Relaxed structures from a DFT study of As on Cd's site in CdSe (P63mc)

They can include metastable forms and reference structures, such as a clean host or a free molecule. Learned potentials proposed many of the starting structures, and made any amorphous part.

A periodic cell (AsCd23Se24, charge +3), relaxed in r2SCAN+rVV10:
48
Lattice="8.6326 0 -7.0431 -4.3163 7.476 -7.0431 4.3163 7.476 7.0431" pbc="T T T"
Se 2.134 8.724 -7.969
Se 6.45 8.706 -7.968
Se 4.278 4.988 -7.931
As 8.626 2.482 -7.04
Cd 2.135 6.241 -7.014
Cd 6.366 6.247 -7.03
Cd 8.606 9.928 -7.011
Cd 4.293 9.954 -7.021
Cd 6.499 13.585 -7.028
Cd 4.237 2.584 -6.939
Se 8.656 2.509 -4.643
Se 2.143 6.252 -4.37
Se 6.453 6.253 -4.421
Se 0.033 9.988 -4.425
Se 4.322 9.981 -4.395
Se 8.635 9.952 -4.368
Se 6.483 13.7 -4.422
Se 4.308 2.521 -4.323
Se -2.16 6.204 -4.322
Cd 6.416 1.192 -3.551
Cd 0.031 4.938 -3.607
Cd 4.303 5.035 -3.518
Cd 8.606 5.1 -3.55
Cd -2.033 8.69 -3.549
Cd 2.182 8.738 -3.507
Cd 6.464 8.738 -3.511
Cd 8.604 12.433 -3.522
Cd 0.056 12.456 -3.517
Cd 4.333 12.457 -3.511
Se 4.335 5.006 -0.884
Se 8.64 4.973 -0.924
Se 2.109 8.664 -0.866
Se 6.532 8.715 -0.869
Se 0.004 12.415 -0.884
Se 4.288 12.501 -0.869
Se 1.933 1.331 -0.783
Se 0.012 4.741 -0.776
Se 10.988 8.853 -0.772
Cd 4.304 9.951 -0.104
Cd 4.367 2.562 0.007
Cd 6.499 6.232 0.025
Cd 2.266 6.235 0.108
Cd 2.11 13.581 0.104
Se 4.326 9.967 2.571
Se 2.192 6.237 2.727
Se 6.506 6.242 2.67
Cd 6.441 8.729 3.433
Cd 2.192 8.766 3.433

A periodic cell (AsCd23Se24, charge +1), relaxed in r2SCAN+rVV10:
48
Lattice="8.6326 0 -7.0431 -4.3163 7.476 -7.0431 4.3163 7.476 7.0431" pbc="T T T"
Se 4.308 4.977 -7.936
Se 2.138 8.722 -7.945
Se 6.483 8.718 -7.935
Cd 6.451 6.225 -7.066
Cd 4.312 9.964 -7.075
Cd 6.471 13.664 -7.052
As 8.614 2.487 -7.038
Cd 2.154 6.231 -7.048
Se 4.309 2.495 -4.394
Se 8.653 2.483 -4.406
Se -2.154 6.225 -4.386
Se 2.16 6.237 -4.405
Se 6.476 6.231 -4.429
Se 0.021 9.976 -4.41
Se 4.323 9.975 -4.428
Se 8.635 9.966 -4.4
Se 6.476 13.705 -4.419
Cd 0.015 4.972 -3.574
Cd 6.469 8.724 -3.551
Cd 6.454 1.23 -3.54
Cd 4.322 4.998 -3.547
Cd 8.627 5.018 -3.536
Cd -2.097 8.711 -3.523
Cd 2.182 8.73 -3.539
Cd 0.015 12.459 -3.522
Cd 4.321 12.457 -3.534
Cd 8.626 12.458 -3.536
Se 2.106 1.28 -0.854
Se 0.023 4.937 -0.885
Se 4.323 4.994 -0.904
Se 8.618 4.985 -0.899
Se 2.148 8.701 -0.895
Se 6.468 8.714 -0.903
Se 10.802 8.733 -0.881
Se 0.001 12.452 -0.883
Se 4.312 12.473 -0.889
Cd 4.34 2.532 0.002
Cd 2.2 6.236 0.024
Cd 6.469 6.237 0.007
Cd 0.009 9.958 0.001
Cd 4.307 9.968 -0.041
Cd 8.582 9.981 0.009
Cd 2.146 13.67 0.022
Se 4.316 9.965 2.611
Se 2.169 6.227 2.655
Se 6.477 6.239 2.65
Cd 2.163 8.732 3.476
Cd 6.46 8.729 3.492

A periodic cell (AsCd23Se24, charge -1), relaxed in r2SCAN+rVV10:
48
Lattice="8.6326 0 -7.0431 -4.3163 7.476 -7.0431 4.3163 7.476 7.0431" pbc="T T T"
Se 4.296 4.985 -7.972
Se 2.153 8.713 -7.889
Se 6.446 8.676 -7.938
Cd 2.163 6.215 -7.058
Cd -2.096 6.336 -7.134
Cd -0.104 9.84 -7.093
Cd 4.326 9.963 -7.069
Cd 6.551 13.659 -7.052
Cd 4.387 2.535 -6.995
Cd 6.466 6.139 -7.014
As 7.799 2.961 -6.765
Se -2.116 6.196 -4.459
Se 4.295 2.47 -4.361
Se 2.213 6.22 -4.41
Se 6.496 6.264 -4.373
Se 0.041 9.95 -4.415
Se 4.357 9.971 -4.41
Se 8.659 9.961 -4.436
Se 6.499 13.738 -4.407
Se 8.65 2.495 -4.328
Cd 0.038 4.941 -3.591
Cd -2.111 8.679 -3.557
Cd 8.664 12.464 -3.573
Cd 6.477 1.28 -3.486
Cd 4.366 4.965 -3.506
Cd 8.627 4.989 -3.478
Cd 2.199 8.716 -3.533
Cd 6.513 8.745 -3.484
Cd 0.015 12.431 -3.516
Cd 4.345 12.464 -3.541
Cd 2.227 1.193 -3.31
Se 0.039 5.134 -0.961
Se 10.651 8.608 -0.987
Se 4.387 4.92 -0.861
Se 2.182 8.7 -0.883
Se 6.502 8.743 -0.851
Se 0.066 12.416 -0.873
Se 4.335 12.435 -0.893
Se 8.645 4.991 -0.836
Se 1.948 1.341 -0.748
Cd 2.253 6.191 -0.019
Cd 6.486 6.258 0.022
Cd -0.022 9.908 -0.043
Cd 4.331 9.951 0.004
Se 2.168 6.188 2.625
Se 4.409 9.917 2.641
Se 6.484 6.233 2.665
Cd 2.215 8.713 3.429

A periodic cell (AsCd23Se24, atomic moments summing to 0.5 μB), relaxed in r2SCAN+rVV10:
48
Lattice="8.6326 0 -7.0431 -4.3163 7.476 -7.0431 4.3163 7.476 7.0431" pbc="T T T"
Cd 2.154 8.723 -10.549
Se 4.335 4.969 -7.941
Se 2.151 8.713 -7.916
Se 6.474 8.738 -7.935
Cd 2.176 6.215 -7.063
Cd 6.474 6.246 -7.064
Cd -2.123 6.311 -7.107
Cd -0.071 9.891 -7.089
Cd 4.308 9.971 -7.059
Cd 6.511 13.665 -7.058
As 8.119 2.772 -6.845
Se 4.324 2.478 -4.415
Se -2.135 6.209 -4.44
Se 2.186 6.223 -4.415
Se 6.491 6.222 -4.422
Se 0.045 9.967 -4.432
Se 4.34 9.968 -4.416
Se 8.648 9.965 -4.419
Se 6.496 13.716 -4.416
Se 8.683 2.468 -4.317
Cd 0.02 4.955 -3.608
Cd 4.338 4.97 -3.535
Cd 8.637 4.999 -3.506
Cd -2.058 8.68 -3.533
Cd 2.187 8.718 -3.539
Cd 6.493 8.715 -3.547
Cd 0.026 12.449 -3.528
Cd 4.337 12.462 -3.541
Cd 8.653 12.462 -3.544
Cd 2.208 1.226 -3.423
Se 10.7 8.674 -0.955
Se 4.349 4.938 -0.894
Se 0.02 5.045 -0.939
Se 8.634 4.99 -0.871
Se 2.161 8.699 -0.895
Se 6.446 8.702 -0.906
Se 0.044 12.454 -0.887
Se 4.33 12.461 -0.896
Se 2.001 1.332 -0.82
Cd 2.229 6.21 -0.011
Cd 6.469 6.226 0.007
Cd 0.01 9.962 -0.021
Cd 4.306 9.97 -0.024
Cd 8.582 9.958 -0.014
Se 2.174 6.203 2.627
Se 6.49 6.238 2.647
Se 4.375 9.934 2.617
Cd 2.193 8.72 3.426

A periodic cell (AsCd23Se24, charge +2, atomic moments summing to 0.7 μB), relaxed in r2SCAN+rVV10:
48
Lattice="8.6326 0 -7.0431 -4.3163 7.476 -7.0431 4.3163 7.476 7.0431" pbc="T T T"
Se 2.136 8.728 -7.958
Se 6.469 8.715 -7.956
Se 4.298 4.983 -7.941
Cd 6.415 6.234 -7.052
Cd 4.263 2.539 -7.004
As 8.625 2.489 -7.046
Cd 2.149 6.236 -7.042
Cd 4.303 9.96 -7.045
Cd 8.629 9.951 -7.038
Cd 6.488 13.635 -7.04
Se 8.649 2.495 -4.504
Se 4.307 2.502 -4.375
Se -2.156 6.215 -4.369
Se 2.153 6.241 -4.398
Se 6.465 6.239 -4.428
Se 0.024 9.979 -4.417
Se 4.32 9.976 -4.412
Se 8.635 9.96 -4.395
Se 6.478 13.7 -4.42
Cd 0.02 4.956 -3.598
Cd 6.433 1.214 -3.547
Cd 4.312 5.009 -3.545
Cd 8.62 5.055 -3.545
Cd -2.074 8.699 -3.541
Cd 2.178 8.728 -3.53
Cd 6.468 8.729 -3.542
Cd 8.619 12.446 -3.537
Cd 0.029 12.459 -3.528
Cd 4.322 12.459 -3.528
Se 0.015 4.867 -0.851
Se 4.329 4.998 -0.904
Se 8.633 4.981 -0.915
Se 2.135 8.688 -0.889
Se 6.499 8.717 -0.896
Se 0.003 12.439 -0.892
Se 4.303 12.487 -0.886
Se 2.043 1.296 -0.838
Se 10.883 8.78 -0.844
Cd 4.309 9.964 -0.07
Cd 4.348 2.548 0.008
Cd 2.227 6.236 0.048
Cd 6.48 6.235 0.002
Cd 2.13 13.637 0.048
Se 6.487 6.236 2.648
Se 4.32 9.964 2.588
Se 2.178 6.232 2.674
Cd 2.176 8.746 3.449
Cd 6.45 8.726 3.454

A periodic cell (AsCd47Se48, charge +1), relaxed in r2SCAN+rVV10:
96
Lattice="0 0 14.0861 12.9489 7.476 0 0 14.9521 0" pbc="T T T"
Cd 4.345 2.529 0.03
Cd 2.2 6.242 0.034
Cd 6.482 6.234 0.017
Cd 4.31 9.97 0.009
Cd 8.595 9.991 0.028
As 12.941 9.967 0.01
Cd 2.141 13.665 0.037
Cd 6.467 13.709 0.018
Cd 10.755 13.706 0.017
Cd 8.63 17.437 0.005
Cd 12.943 17.434 0.017
Cd 10.794 21.14 0.022
Se 0.013 2.49 2.631
Se 8.638 17.444 2.647
Se 4.331 2.503 2.662
Se 2.17 6.233 2.665
Se 6.481 6.233 2.656
Se 0.002 9.967 2.656
Se 4.319 9.969 2.651
Se 8.63 9.975 2.66
Se 2.158 13.698 2.668
Se 6.474 13.708 2.658
Se 10.785 13.705 2.652
Se 10.797 21.174 2.656
Cd 0 5.026 3.532
Cd 2.162 8.734 3.539
Cd 6.468 8.721 3.539
Cd 10.761 8.702 3.527
Cd 0 12.449 3.55
Cd 4.326 12.452 3.543
Cd 8.625 12.467 3.544
Cd 2.21 16.178 3.541
Cd 6.491 16.196 3.539
Cd 10.792 16.203 3.534
Cd 8.631 19.929 3.536
Cd 4.332 4.994 3.551
Se 0.002 4.984 6.167
Se 4.32 4.983 6.189
Se 2.16 8.722 6.179
Se 6.475 8.725 6.178
Se 10.793 8.722 6.163
Se 0.003 12.461 6.188
Se 4.316 12.461 6.183
Se 8.634 12.462 6.183
Se 2.163 16.199 6.174
Se 6.475 16.201 6.18
Se 10.792 16.195 6.176
Se 8.637 19.936 6.176
Cd 0.001 2.491 7.024
Cd 2.161 6.233 7.047
Cd 6.481 6.232 7.047
Cd 10.791 6.23 7.049
Cd 0 9.965 7.049
Cd 8.633 9.969 7.044
Cd 6.474 13.708 7.05
Cd 8.636 17.444 7.049
Cd 4.317 9.969 7.054
Cd 2.161 13.705 7.056
Cd 10.792 13.707 7.051
Cd 4.322 17.444 7.059
Se 4.314 2.49 9.709
Se 2.161 6.234 9.698
Se 6.479 6.233 9.692
Se 10.79 6.23 9.699
Se -0.001 9.966 9.693
Se 4.314 9.97 9.701
Se 8.629 9.968 9.695
Se 12.946 9.966 9.676
Se 2.159 13.71 9.707
Se 6.472 13.708 9.694
Se 10.793 13.704 9.7
Se 8.633 17.443 9.695
Cd 2.15 1.25 10.54
Cd 0.007 4.98 10.522
Cd 10.787 8.725 10.527
Cd 4.325 4.99 10.552
Cd 2.157 8.728 10.571
Cd 6.468 8.721 10.566
Cd -0.001 12.453 10.557
Cd 4.32 12.459 10.571
Cd 8.627 12.462 10.553
Cd 6.48 16.196 10.568
Cd 10.791 16.201 10.564
Cd 8.63 19.932 10.564
Se 2.115 1.272 13.241
Se 0.01 4.943 13.222
Se 4.324 4.992 13.202
Se 8.632 4.983 13.212
Se 2.151 8.713 13.218
Se 6.473 8.722 13.214
Se 10.811 8.733 13.222
Se 4.307 12.47 13.22
Se 8.62 12.46 13.203
Se 6.459 16.198 13.216
Se 10.791 16.185 13.213
Se 12.945 19.925 13.206

A periodic cell (AsCd47Se48, atomic moments summing to 0.5 μB), relaxed in r2SCAN+rVV10:
96
Lattice="0 0 14.0861 12.9489 7.476 0 0 14.9521 0" pbc="T T T"
Cd 2.215 6.224 0.013
Cd 6.473 6.213 0
Cd 0.001 9.971 -0.001
Cd 4.292 9.977 0.002
Cd 8.575 9.961 0.002
Cd 6.471 13.705 0.001
Cd 10.772 13.734 0
Cd 8.614 17.442 0
Cd 10.815 21.134 0.01
As 12.383 10.282 0.231
Se 6.476 6.227 2.646
Se 0.003 9.973 2.645
Se 4.317 9.962 2.647
Se 8.633 9.965 2.644
Se 2.17 13.688 2.619
Se 6.476 13.704 2.649
Se 10.793 13.704 2.643
Se 4.344 17.446 2.625
Se 8.643 17.446 2.647
Se 2.152 6.218 2.653
Se 10.799 6.245 2.65
Se 0.042 2.473 2.754
Cd 4.319 4.974 3.523
Cd 2.156 8.719 3.518
Cd 6.47 8.716 3.523
Cd 0.013 12.468 3.517
Cd 4.316 12.454 3.523
Cd 8.632 12.46 3.52
Cd 2.246 16.15 3.532
Cd 6.487 16.198 3.526
Cd 10.798 16.201 3.521
Cd 8.639 19.938 3.517
Cd 10.773 8.727 3.554
Cd 12.937 12.478 3.555
Se 0.002 4.987 6.192
Se 4.321 4.973 6.169
Se 2.159 8.72 6.164
Se 6.472 8.716 6.169
Se 10.788 8.718 6.191
Se 0.014 12.46 6.163
Se 4.318 12.457 6.17
Se 8.634 12.46 6.165
Se 2.174 16.189 6.172
Se 6.48 16.196 6.172
Se 10.796 16.2 6.167
Se 8.636 19.932 6.163
Cd 0.017 2.482 7.038
Cd 2.173 6.232 7.045
Cd 6.478 6.223 7.045
Cd 0.005 9.97 7.046
Cd 4.316 9.966 7.046
Cd 8.623 9.971 7.045
Cd 6.474 13.704 7.047
Cd 10.784 13.712 7.049
Cd 8.637 17.442 7.048
Cd 10.799 21.166 7.04
Cd 2.166 13.703 7.064
Cd 4.324 17.437 7.064
Se 0.044 2.462 9.682
Se 2.172 6.228 9.691
Se 6.478 6.223 9.69
Se 0.005 9.967 9.691
Se 4.316 9.966 9.69
Se 8.627 9.97 9.691
Se 2.164 13.717 9.704
Se 6.476 13.704 9.691
Se 10.787 13.704 9.698
Se 4.31 17.431 9.703
Se 8.634 17.438 9.693
Se 10.798 21.164 9.686
Cd 0.006 4.959 10.496
Cd 10.809 8.723 10.491
Cd 4.323 4.971 10.573
Cd 2.159 8.719 10.57
Cd 6.47 8.714 10.563
Cd 0.013 12.458 10.573
Cd 4.316 12.458 10.571
Cd 8.628 12.458 10.574
Cd 6.475 16.194 10.576
Cd 10.796 16.2 10.566
Cd 8.636 19.931 10.568
Cd 2.19 16.18 10.693
Se 4.33 4.945 13.217
Se 0.002 5.072 13.163
Se 2.147 8.709 13.214
Se 6.432 8.706 13.209
Se 10.69 8.664 13.153
Se 0.029 12.459 13.216
Se 4.309 12.463 13.215
Se 8.634 12.453 13.219
Se 6.462 16.194 13.218
Se 10.781 16.218 13.21
Se 8.638 19.934 13.212
Se 1.968 1.345 13.295
Cd 2.176 13.801 14.041
Cd 4.229 17.367 14.049

A periodic cell (AsCd47Se48, charge +2, atomic moments summing to 0.7 μB), relaxed in r2SCAN+rVV10:
96
Lattice="0 0 14.0861 12.9489 7.476 0 0 14.9521 0" pbc="T T T"
Cd 4.357 2.552 0.042
Cd 6.487 6.235 0.027
Cd 4.314 9.967 0.009
As 12.947 9.965 0.01
Cd 6.456 13.712 0.027
Cd 10.718 13.704 0.037
Cd 8.631 17.438 0.004
Cd 12.943 17.42 0.026
Cd 10.816 21.108 0.041
Cd 2.233 6.235 0.054
Cd 8.585 10.025 0.051
Cd 2.12 13.632 0.056
Se 0.005 2.49 2.533
Se 4.319 9.968 2.648
Se 8.636 17.444 2.643
Se 4.333 2.511 2.662
Se 2.179 6.23 2.671
Se 6.484 6.234 2.662
Se 0.002 9.96 2.661
Se 8.625 9.985 2.668
Se 2.15 13.689 2.672
Se 6.469 13.71 2.661
Se 10.771 13.706 2.657
Se 10.802 21.163 2.661
Cd 10.727 8.68 3.514
Cd 12.944 12.54 3.516
Cd 2.238 16.161 3.521
Cd 6.496 16.195 3.549
Cd 10.787 16.211 3.547
Cd 8.625 19.923 3.548
Cd 4.343 4.998 3.569
Cd 2.165 8.74 3.552
Cd 6.459 8.718 3.552
Cd 4.33 12.446 3.553
Cd 8.611 12.476 3.567
Cd 12.947 19.908 3.57
Se 2.156 1.248 6.147
Se 0.001 4.976 6.143
Se 10.797 8.724 6.142
Se 4.319 4.981 6.202
Se 2.161 8.719 6.187
Se 6.477 8.726 6.188
Se -0.001 12.459 6.202
Se 4.313 12.459 6.189
Se 8.634 12.461 6.2
Se 6.472 16.201 6.185
Se 10.791 16.19 6.183
Se 8.64 19.936 6.185
Cd 0.002 2.491 6.996
Cd 2.158 6.229 7.045
Cd 8.636 9.966 7.046
Cd 6.484 6.233 7.05
Cd 10.79 6.233 7.052
Cd -0.001 9.96 7.051
Cd 4.317 9.967 7.061
Cd 2.16 13.706 7.05
Cd 6.47 13.709 7.052
Cd 10.795 13.704 7.053
Cd 4.318 17.441 7.054
Cd 8.635 17.442 7.051
Se 0 2.489 9.654
Se 2.155 6.23 9.705
Se 6.482 6.233 9.694
Se 10.789 6.238 9.711
Se 0.001 9.96 9.695
Se 4.316 9.967 9.709
Se 8.635 9.962 9.706
Se 2.161 13.709 9.71
Se 6.469 13.708 9.695
Se 10.802 13.7 9.711
Se 4.31 17.436 9.714
Se 8.633 17.441 9.699
Cd 2.143 1.248 10.499
Cd 0.009 4.966 10.493
Cd 4.328 4.99 10.533
Cd 10.8 8.732 10.498
Cd 8.622 12.464 10.534
Cd 12.947 19.922 10.536
Cd 2.158 8.728 10.568
Cd 6.467 8.717 10.565
Cd 4.323 12.455 10.568
Cd 6.482 16.193 10.561
Cd 10.79 16.203 10.558
Cd 8.627 19.928 10.558
Se 4.33 4.993 13.186
Se 8.645 5.001 13.211
Se 2.146 8.693 13.219
Se 6.499 8.724 13.217
Se 4.291 12.481 13.218
Se 8.61 12.465 13.186
Se 6.443 16.199 13.213
Se 10.796 16.164 13.21
Se 12.946 19.91 13.188
Se 2.041 1.307 13.262
Se 0.005 4.853 13.255
Se 10.896 8.781 13.258

A periodic cell (AsCd23Se24, charge +3), relaxed in HSE06:
48
Lattice="8.6326 0 -7.0431 -4.3163 7.476 -7.0431 4.3163 7.476 7.0431" pbc="T T T"
Cd 2.082 8.656 -10.59
Se 2.131 8.724 -7.965
Se 6.452 8.705 -7.967
Se 4.27 4.987 -7.928
Cd 2.127 6.241 -7.014
Cd 6.347 6.253 -7.024
Cd 8.609 9.924 -7.013
Cd 4.294 9.953 -7.02
Cd 6.5 13.566 -7.024
Cd 4.22 2.59 -6.935
Se 8.649 2.503 -4.659
Se 2.147 6.253 -4.372
Se 6.453 6.254 -4.418
Se 0.036 9.99 -4.421
Se 4.323 9.98 -4.392
Se 8.636 9.955 -4.37
Se 6.486 13.693 -4.421
Se 4.305 2.526 -4.323
Se -2.158 6.202 -4.323
Cd 0.034 4.938 -3.628
Cd 4.304 5.04 -3.514
Cd 8.61 5.116 -3.549
Cd -2.017 8.683 -3.545
Cd 2.183 8.737 -3.507
Cd 6.468 8.739 -3.51
Cd 8.608 12.432 -3.518
Cd 0.06 12.456 -3.515
Cd 4.332 12.457 -3.508
Se 4.337 5.009 -0.881
Se 8.636 4.971 -0.926
Se 2.112 8.663 -0.867
Se 6.523 8.716 -0.868
Se 0.005 12.409 -0.882
Se 4.286 12.496 -0.867
Se 1.919 1.335 -0.779
Se 0.008 4.73 -0.779
Se 11.007 8.864 -0.767
Cd 4.301 9.951 -0.104
As 0.001 2.491 0.004
Cd 4.379 2.573 0.015
Cd 6.499 6.234 0.025
Cd 2.28 6.243 0.112
Cd 2.109 13.561 0.11
Se 4.327 9.969 2.569
Se 2.198 6.241 2.726
Se 6.506 6.243 2.67
Cd 6.437 8.73 3.415
Cd 2.197 8.771 3.415

A periodic cell (AsCd23Se24, charge +2, net moment 1 μB), relaxed in HSE06:
48
Lattice="8.6326 0 -7.0431 -4.3163 7.476 -7.0431 4.3163 7.476 7.0431" pbc="T T T"
Se 2.134 8.727 -7.962
Se 6.463 8.707 -7.958
Se 4.295 4.982 -7.938
Cd 4.261 2.543 -7
As 8.624 2.486 -7.049
Cd 2.144 6.236 -7.043
Cd 6.407 6.233 -7.049
Cd 8.623 9.945 -7.039
Cd 4.302 9.959 -7.046
Cd 6.489 13.629 -7.039
Se 8.647 2.495 -4.539
Se 4.309 2.506 -4.372
Se -2.154 6.218 -4.367
Se 2.154 6.242 -4.397
Se 6.468 6.239 -4.428
Se 0.022 9.982 -4.419
Se 4.323 9.978 -4.412
Se 8.638 9.961 -4.393
Se 6.483 13.703 -4.421
Cd 0.024 4.955 -3.603
Cd 6.43 1.209 -3.549
Cd 4.314 5.012 -3.54
Cd 8.621 5.06 -3.548
Cd -2.071 8.699 -3.543
Cd 2.18 8.73 -3.53
Cd 6.471 8.73 -3.537
Cd 8.62 12.445 -3.534
Cd 0.035 12.461 -3.527
Cd 4.326 12.459 -3.528
Se 4.325 4.996 -0.899
Se 8.635 4.981 -0.917
Se 2.13 8.682 -0.885
Se 6.503 8.717 -0.891
Se 0 12.437 -0.889
Se 4.295 12.488 -0.884
Se 2.017 1.309 -0.829
Se 0.008 4.835 -0.84
Se 10.907 8.794 -0.834
Cd 4.308 9.961 -0.078
Cd 4.351 2.548 0.006
Cd 2.228 6.233 0.05
Cd 6.483 6.233 0.002
Cd 2.125 13.632 0.05
Se 6.492 6.241 2.649
Se 4.322 9.969 2.587
Se 2.179 6.235 2.677
Cd 6.449 8.729 3.448
Cd 2.182 8.751 3.444

A periodic cell (AsCd23Se24, charge +1), relaxed in HSE06:
48
Lattice="8.6326 0 -7.0431 -4.3163 7.476 -7.0431 4.3163 7.476 7.0431" pbc="T T T"
Se 4.307 4.977 -7.934
Se 2.136 8.721 -7.946
Se 6.476 8.713 -7.935
Cd 2.153 6.231 -7.051
Cd 6.449 6.222 -7.062
Cd 4.308 9.96 -7.068
Cd 6.47 13.663 -7.05
As 8.612 2.484 -7.043
Se 4.313 2.497 -4.395
Se 8.652 2.486 -4.425
Se -2.152 6.227 -4.388
Se 2.163 6.239 -4.407
Se 6.479 6.231 -4.427
Se 0.019 9.979 -4.41
Se 4.325 9.977 -4.422
Se 8.637 9.968 -4.401
Se 6.48 13.708 -4.418
Cd 0.019 4.973 -3.577
Cd 6.453 1.228 -3.539
Cd 4.323 4.998 -3.545
Cd 8.629 5.021 -3.534
Cd -2.097 8.71 -3.524
Cd 2.182 8.73 -3.537
Cd 6.473 8.724 -3.547
Cd 0.02 12.463 -3.523
Cd 4.324 12.46 -3.533
Cd 8.628 12.457 -3.534
Se 2.089 1.288 -0.852
Se 0.018 4.918 -0.88
Se 4.32 4.99 -0.9
Se 8.62 4.981 -0.898
Se 2.145 8.701 -0.891
Se 6.471 8.714 -0.898
Se 10.815 8.738 -0.878
Se -0.003 12.452 -0.882
Se 4.306 12.475 -0.887
Cd 4.337 2.529 0.004
Cd 2.198 6.233 0.019
Cd 6.471 6.234 0.004
Cd 0.003 9.957 -0.001
Cd 4.307 9.967 -0.044
Cd 8.587 9.982 0.008
Cd 2.142 13.672 0.019
Se 6.482 6.242 2.649
Se 4.318 9.968 2.613
Se 2.17 6.228 2.652
Cd 2.167 8.733 3.473
Cd 6.462 8.731 3.487

A periodic cell (AsCd23Se24, net moment 1 μB), relaxed in HSE06:
48
Lattice="8.6326 0 -7.0431 -4.3163 7.476 -7.0431 4.3163 7.476 7.0431" pbc="T T T"
Cd 4.346 4.988 -10.583
Cd 2.163 8.726 -10.553
Se 4.335 4.962 -7.937
Se 2.137 8.709 -7.919
Se 6.47 8.734 -7.934
Cd 2.174 6.212 -7.071
Cd 6.479 6.24 -7.072
Cd -2.136 6.322 -7.099
Cd 4.296 9.96 -7.069
Cd 6.51 13.654 -7.052
As 8.083 2.781 -6.836
Se 4.33 2.478 -4.413
Se -2.123 6.209 -4.433
Se 2.197 6.227 -4.422
Se 6.505 6.219 -4.428
Se 0.054 9.972 -4.427
Se 4.35 9.975 -4.421
Se 8.654 9.97 -4.418
Se 6.504 13.717 -4.412
Se 8.691 2.47 -4.318
Cd 0.036 4.948 -3.613
Cd 6.5 8.713 -3.554
Cd 4.349 4.971 -3.545
Cd 8.646 4.994 -3.505
Cd -2.046 8.679 -3.533
Cd 2.201 8.721 -3.545
Cd 0.037 12.455 -3.529
Cd 4.342 12.466 -3.54
Cd 2.205 1.238 -3.412
Se 10.695 8.666 -0.95
Se 4.354 4.943 -0.9
Se 0.02 5.032 -0.941
Se 8.632 4.984 -0.868
Se 2.156 8.695 -0.897
Se 6.435 8.703 -0.912
Se 0.039 12.451 -0.886
Se 4.317 12.468 -0.894
Se 2.002 1.334 -0.814
Cd 4.238 2.425 -0.044
Cd 2.233 6.205 -0.016
Cd 6.473 6.23 0.01
Cd 8.572 9.947 -0.013
Cd 0.007 9.959 -0.02
Cd 4.297 9.974 -0.032
Se 2.18 6.202 2.624
Se 4.372 9.932 2.611
Se 6.499 6.25 2.65
Cd 2.195 8.716 3.43

A periodic cell (AsCd23Se24, charge -1), relaxed in HSE06:
48
Lattice="8.6326 0 -7.0431 -4.3163 7.476 -7.0431 4.3163 7.476 7.0431" pbc="T T T"
Se 4.295 4.986 -7.974
Se 2.15 8.71 -7.887
Se 6.447 8.676 -7.942
Cd 2.163 6.215 -7.058
Cd -2.104 6.316 -7.126
Cd -0.092 9.855 -7.085
Cd 4.324 9.958 -7.067
Cd 6.544 13.664 -7.051
Cd 4.393 2.543 -6.988
Cd 6.465 6.132 -7.011
As 7.839 2.933 -6.79
Se -2.113 6.202 -4.451
Se 4.301 2.473 -4.354
Se 2.21 6.219 -4.41
Se 6.497 6.262 -4.371
Se 0.038 9.946 -4.407
Se 4.357 9.969 -4.408
Se 8.658 9.964 -4.439
Se 6.502 13.734 -4.406
Se 8.628 2.511 -4.325
Cd 0.038 4.946 -3.583
Cd -2.124 8.688 -3.562
Cd 8.668 12.464 -3.576
Cd 6.477 1.275 -3.482
Cd 4.366 4.967 -3.507
Cd 8.63 4.998 -3.474
Cd 2.199 8.714 -3.531
Cd 6.516 8.745 -3.483
Cd 0.017 12.432 -3.52
Cd 4.348 12.464 -3.542
Cd 2.216 1.201 -3.334
Se 0.029 5.135 -0.958
Se 10.639 8.611 -0.981
Se 4.383 4.933 -0.863
Se 2.184 8.695 -0.882
Se 0.052 12.415 -0.879
Se 4.334 12.439 -0.894
Se 2.002 1.31 -0.772
Se 8.646 4.985 -0.833
Se 6.502 8.744 -0.849
Cd 2.242 6.187 -0.015
Cd 6.491 6.258 0.022
Cd -0.021 9.906 -0.047
Cd 4.329 9.953 0.001
Se 2.174 6.195 2.629
Se 4.389 9.926 2.639
Se 6.488 6.232 2.667
Cd 2.207 8.714 3.44

A periodic cell (AsCd23Se24, charge +3), relaxed in DD-RSH-CAM:
48
Lattice="8.6326 0 -7.0431 -4.3163 7.476 -7.0431 4.3163 7.476 7.0431" pbc="T T T"
Cd 2.086 8.659 -10.593
Se 2.131 8.725 -7.968
Se 6.451 8.704 -7.97
Se 4.271 4.986 -7.927
Cd 2.128 6.242 -7.015
Cd 6.351 6.25 -7.027
Cd 8.607 9.925 -7.013
Cd 4.294 9.953 -7.021
Cd 6.5 13.573 -7.027
Cd 4.226 2.588 -6.934
Se 8.649 2.502 -4.677
Se 2.145 6.252 -4.371
Se 6.454 6.253 -4.421
Se 0.034 9.989 -4.423
Se 4.323 9.98 -4.391
Se 8.638 9.953 -4.369
Se 6.486 13.695 -4.423
Se 4.306 2.526 -4.321
Se -2.158 6.204 -4.321
Cd 0.033 4.937 -3.623
Cd 8.609 5.11 -3.552
Cd 4.305 5.04 -3.514
Cd -2.022 8.686 -3.548
Cd 2.181 8.738 -3.507
Cd 6.468 8.738 -3.509
Cd 8.607 12.432 -3.518
Cd 0.06 12.456 -3.515
Cd 4.333 12.458 -3.508
Se 4.336 5.008 -0.88
Se 8.638 4.971 -0.929
Se 2.11 8.66 -0.865
Se 6.527 8.716 -0.866
Se 0.005 12.411 -0.882
Se 4.284 12.499 -0.865
Se 1.905 1.344 -0.773
Se 0.008 4.713 -0.773
Se 11.021 8.872 -0.761
Cd 4.301 9.952 -0.105
As 0.002 2.491 0.004
Cd 4.375 2.57 0.012
Cd 6.5 6.232 0.025
Cd 2.276 6.239 0.112
Cd 2.107 13.567 0.11
Se 4.327 9.969 2.569
Se 2.197 6.24 2.727
Se 6.506 6.244 2.671
Cd 6.437 8.731 3.42
Cd 2.198 8.77 3.42
